Computed properties of Pb3Ga3Ge2SbO14 (P321)

This crystal was derived from Sr3Ga3Ge2SbO14 (P321) by replacing Sr by Pb.

How was it computed?
The geometry is from HSE06 (our DFT code, 420 eV cutoff) under symmetry constraints. Single-point runs followed with the hybrid DD-r2SCANH+SOC (our DFT code). Values from r2SCAN (our DFT code) and the machine-learned potential MACE-MPA-0 follow a separate relaxation.

Computing times, on virtual CPUs of a shared AMD EPYC server
Method | k-points | One run
HSE06 (our DFT code) | 2×2×3 | 52 s on 2 CPUs
r2SCAN (our DFT code) | 3×3×4 | 74 s on 1 CPU
TPSS (VASP) | 3×3×4 | not given
DD-r2SCANH+SOC (our DFT code) | 2×2×2 | 2.8 min on 6 CPUs
MACE-MPA-0 | n/a | under 1 s on 1 CPU
One run is the wall time to compute the 23-atom cell from scratch, at fixed geometry with those k-points, plus any analysis of its bands, orbitals and charges, which differs between methods. One run of DD-r2SCANH+SOC (our DFT code) leaves out the run for its permittivity. Semilocal runs correct the energies, forces and stresses of HSE06 (our DFT code) for a coarse k-mesh, and a single run's time leaves them out.

DD-r2SCANH is a dielectric-dependent global hybrid on r2SCAN, whose share of exact exchange is 1/ε∞. By the cell's electronic permittivity in r2SCAN, 1/ε∞ is 24.4%. The HSE06 k-mesh is coarse, which can put its gap about 0.05 eV off.

Where are the atoms?
The crystal is trigonal, P321 (No. 150), with a = 8.488 Å, c = 5.130 Å. Its sites are O 2d (2/3, 1/3, 0.190), 6g (0.2152, 0.0910, 0.230), 6g (0.2968, 0.4621, 0.333); Ga 3f (0, 0.7515, 1/2); Ge 2d (1/3, 2/3, 0.476); Pb 3e (0, 0.4178, 0); Sb 1a (0, 0, 0). Ga has 4 O at 1.85 to 1.86 Å; Ge has 4 O at 1.72 to 1.76 Å; Sb has 6 O at 1.98 Å.

What is known of its stability?
At 0 K, HSE06 finds it unstable, with imaginary vibration at the zone centre (down to 37i cm⁻¹), though PBEsol in our DFT code finds no imaginary vibration at the zone centre.

What does the calculation predict?
Property | HSE06 | r2SCAN | DD-r2SCANH+SOC | MACE-MPA-0
Band gap (eV) | 3.89 | 3.09 | 4.55 | n/a
Formation energy (eV/atom) | −1.636 | −1.778 | n/a | −1.773
Volume per atom (Å³) | 13.91 | 13.83 | n/a | 14.38
Harmonic-mean electron mass (m_e) | n/a | 0.514 | n/a | n/a
Harmonic-mean hole mass (m_e) | n/a | 1.68 | n/a | n/a
Highest TO phonon at Γ (cm⁻¹) | 850 | 838 | n/a | 751

In HSE06 the gap is indirect.